Relaxed structures: LaSb

In LaSb, every Sb atom was replaced by N, P, As or Bi. Each began in the structure of LaSb, and the atoms and the lattice relaxed within its symmetry.

LaAs (Fm-3m), held on the lattice of LaSb, relaxed in PBE (VASP):
{"group": "Fm-3m", "cell": {"a": 6.546}, "sites": [["As", "4b", 0, 0, 0.5], ["La", "4a", 0, 0, 0]]}
